Relaxed structures: TiPtSiGe

Biaxial strain was applied to TiPtSiGe in the (001) plane. Positive strain is tensile. Indices refer to the conventional cell of the ordered crystal (Pmc21). The atoms and the rest of the lattice relaxed, so that the only stress is the imposed one.

TiPtSiGe (Pmc21), relaxed in r2SCAN (VASP):
{"group": "Pmc2_1", "cell": {"a": 3.377, "b": 6.476, "c": 5.89}, "sites": [["Ge", "2b", 0.5, 0.1777, 0.8254], ["Pt", "2a", 0, 0.0712, 0.504], ["Si", "2a", 0, 0.2983, 0.177], ["Ti", "2b", 0.5, 0.4421, 0.4935]]}

TiPtSiGe (Pmc21), relaxed in PBEsol (VASP) (doubtful: it relaxed to a cell whose proportions differ from the given one's by over 8%):
{"group": "Pmc2_1", "cell": {"a": 3.086, "b": 6.583, "c": 6.106}, "sites": [["Ge", "2b", 0.5, 0.1896, 0.8225], ["Pt", "2a", 0, 0.0747, 0.5037], ["Si", "2a", 0, 0.286, 0.1784], ["Ti", "2b", 0.5, 0.4449, 0.4954]]}

TiPtSiGe (Pmc21), relaxed in LAK (VASP):
{"group": "Pmc2_1", "cell": {"a": 3.413, "b": 6.536, "c": 5.908}, "sites": [["Ge", "2b", 0.5, 0.1783, 0.8274], ["Pt", "2a", 0, 0.0724, 0.5015], ["Si", "2a", 0, 0.2989, 0.1767], ["Ti", "2b", 0.5, 0.4424, 0.4944]]}

TiPtSiGe (Pmc21), +1.5% biaxial strain in the (001) plane, relaxed in r2SCAN (VASP):
{"group": "Pmc2_1", "cell": {"a": 3.428, "b": 6.573, "c": 5.791}, "sites": [["Ge", "2b", 0.5, 0.1769, 0.8256], ["Pt", "2a", 0, 0.0685, 0.5028], ["Si", "2a", 0, 0.2998, 0.1781], ["Ti", "2b", 0.5, 0.4436, 0.4935]]}

TiPtSiGe (Pmc21), +1.5% biaxial strain in the (001) plane, relaxed in PBE (GPAW):
{"group": "Pmc2_1", "cell": {"a": 3.372, "b": 6.658, "c": 5.881}, "sites": [["Ge", "2b", 0.5, 0.1805, 0.8245], ["Pt", "2a", 0, 0.0701, 0.5025], ["Si", "2a", 0, 0.2991, 0.1796], ["Ti", "2b", 0.5, 0.4452, 0.4935]]}

TiPtSiGe (Pmc21), +1.5% biaxial strain in the (001) plane, relaxed in PBEsol (VASP) (doubtful: it relaxed to a cell whose proportions differ from the given one's by over 8%):
{"group": "Pmc2_1", "cell": {"a": 3.133, "b": 6.681, "c": 6.0}, "sites": [["Ge", "2b", 0.5, 0.1881, 0.8231], ["Pt", "2a", 0, 0.0738, 0.5025], ["Si", "2a", 0, 0.2876, 0.1786], ["Ti", "2b", 0.5, 0.4469, 0.4958]]}

TiPtSiGe (Pmc21), +1.5% biaxial strain in the (001) plane, relaxed in LAK (VASP):
{"group": "Pmc2_1", "cell": {"a": 3.466, "b": 6.631, "c": 5.822}, "sites": [["Ge", "2b", 0.5, 0.1775, 0.8278], ["Pt", "2a", 0, 0.0701, 0.5005], ["Si", "2a", 0, 0.3009, 0.178], ["Ti", "2b", 0.5, 0.4436, 0.4937]]}

TiPtSiGe (Pmc21), +3% biaxial strain in the (001) plane, relaxed in r2SCAN (VASP) (doubtful):
{"group": "Pmc2_1", "cell": {"a": 3.479, "b": 6.67, "c": 5.7}, "sites": [["Ge", "2b", 0.5, 0.176, 0.8251], ["Pt", "2a", 0, 0.0653, 0.5017], ["Si", "2a", 0, 0.3011, 0.1798], ["Ti", "2b", 0.5, 0.4455, 0.4934]]}

TiPtSiGe (Pmc21), +3% biaxial strain in the (001) plane, relaxed in PBE (GPAW):
{"group": "Pmc2_1", "cell": {"a": 3.422, "b": 6.757, "c": 5.784}, "sites": [["Ge", "2b", 0.5, 0.1794, 0.8244], ["Pt", "2a", 0, 0.0675, 0.5011], ["Si", "2a", 0, 0.3008, 0.1809], ["Ti", "2b", 0.5, 0.4471, 0.4936]]}

TiPtSiGe (Pmc21), +3% biaxial strain in the (001) plane, relaxed in PBEsol (VASP) (doubtful: it relaxed to a cell whose proportions differ from the given one's by over 8%):
{"group": "Pmc2_1", "cell": {"a": 3.179, "b": 6.78, "c": 5.888}, "sites": [["Ge", "2b", 0.5, 0.1866, 0.8231], ["Pt", "2a", 0, 0.072, 0.5013], ["Si", "2a", 0, 0.2899, 0.1796], ["Ti", "2b", 0.5, 0.4495, 0.4959]]}

TiPtSiGe (Pmc21), +3% biaxial strain in the (001) plane, relaxed in LAK (VASP):
{"group": "Pmc2_1", "cell": {"a": 3.518, "b": 6.729, "c": 5.741}, "sites": [["Ge", "2b", 0.5, 0.1765, 0.8272], ["Pt", "2a", 0, 0.0675, 0.4986], ["Si", "2a", 0, 0.3024, 0.1798], ["Ti", "2b", 0.5, 0.4458, 0.4944]]}

TiPtSiGe (Pmc21), +4.5% biaxial strain in the (001) plane, relaxed in r2SCAN (VASP) (doubtful):
{"group": "Pmc2_1", "cell": {"a": 3.53, "b": 6.767, "c": 5.616}, "sites": [["Ge", "2b", 0.5, 0.1752, 0.8246], ["Pt", "2a", 0, 0.0621, 0.5007], ["Si", "2a", 0, 0.3021, 0.1813], ["Ti", "2b", 0.5, 0.447, 0.4934]]}

TiPtSiGe (Pmc21), +4.5% biaxial strain in the (001) plane, relaxed in PBE (GPAW):
{"group": "Pmc2_1", "cell": {"a": 3.472, "b": 6.855, "c": 5.694}, "sites": [["Ge", "2b", 0.5, 0.1784, 0.824], ["Pt", "2a", 0, 0.0648, 0.4998], ["Si", "2a", 0, 0.3021, 0.1824], ["Ti", "2b", 0.5, 0.4491, 0.4938]]}

TiPtSiGe (Pmc21), +4.5% biaxial strain in the (001) plane, relaxed in PBEsol (VASP) (doubtful: it relaxed to a cell whose proportions differ from the given one's by over 8%):
{"group": "Pmc2_1", "cell": {"a": 3.225, "b": 6.879, "c": 5.782}, "sites": [["Ge", "2b", 0.5, 0.1854, 0.8227], ["Pt", "2a", 0, 0.0694, 0.5], ["Si", "2a", 0, 0.2924, 0.1815], ["Ti", "2b", 0.5, 0.4524, 0.4958]]}

TiPtSiGe (Pmc21), +4.5% biaxial strain in the (001) plane, relaxed in LAK (VASP):
{"group": "Pmc2_1", "cell": {"a": 3.569, "b": 6.827, "c": 5.656}, "sites": [["Ge", "2b", 0.5, 0.1761, 0.8275], ["Pt", "2a", 0, 0.0647, 0.4982], ["Si", "2a", 0, 0.3036, 0.1814], ["Ti", "2b", 0.5, 0.447, 0.493]]}

TiPtSiGe (Pmc21), +4.5% biaxial strain in the (001) plane, other dimensions held, relaxed in r2SCAN (VASP) (doubtful):
{"group": "Pmc2_1", "cell": {"a": 3.53, "b": 6.767, "c": 5.889}, "sites": [["Ge", "2b", 0.5, 0.1723, 0.8184], ["Pt", "2a", 0, 0.0628, 0.4991], ["Si", "2a", 0, 0.3002, 0.1866], ["Ti", "2b", 0.5, 0.4484, 0.4959]]}

TiPtSiGe (Pmc21), +4.5% biaxial strain in the (001) plane, other dimensions held, relaxed in PBE (GPAW):
{"group": "Pmc2_1", "cell": {"a": 3.472, "b": 6.855, "c": 5.985}, "sites": [["Ge", "2b", 0.5, 0.1756, 0.8186], ["Pt", "2a", 0, 0.0665, 0.4987], ["Si", "2a", 0, 0.3003, 0.187], ["Ti", "2b", 0.5, 0.4496, 0.4958]]}

TiPtSiGe (Pmc21), +4.5% biaxial strain in the (001) plane, other dimensions held, relaxed in PBEsol (VASP) (doubtful: it relaxed to a cell whose proportions differ from the given one's by over 8%):
{"group": "Pmc2_1", "cell": {"a": 3.225, "b": 6.879, "c": 6.106}, "sites": [["Ge", "2b", 0.5, 0.1827, 0.8191], ["Pt", "2a", 0, 0.0719, 0.4996], ["Si", "2a", 0, 0.2877, 0.1831], ["Ti", "2b", 0.5, 0.45, 0.4981]]}

TiPtSiGe (Pmc21), +4.5% biaxial strain in the (001) plane, other dimensions held, relaxed in LAK (VASP):
{"group": "Pmc2_1", "cell": {"a": 3.569, "b": 6.827, "c": 5.908}, "sites": [["Ge", "2b", 0.5, 0.1737, 0.8222], ["Pt", "2a", 0, 0.0658, 0.4952], ["Si", "2a", 0, 0.3032, 0.1866], ["Ti", "2b", 0.5, 0.4487, 0.4961]]}
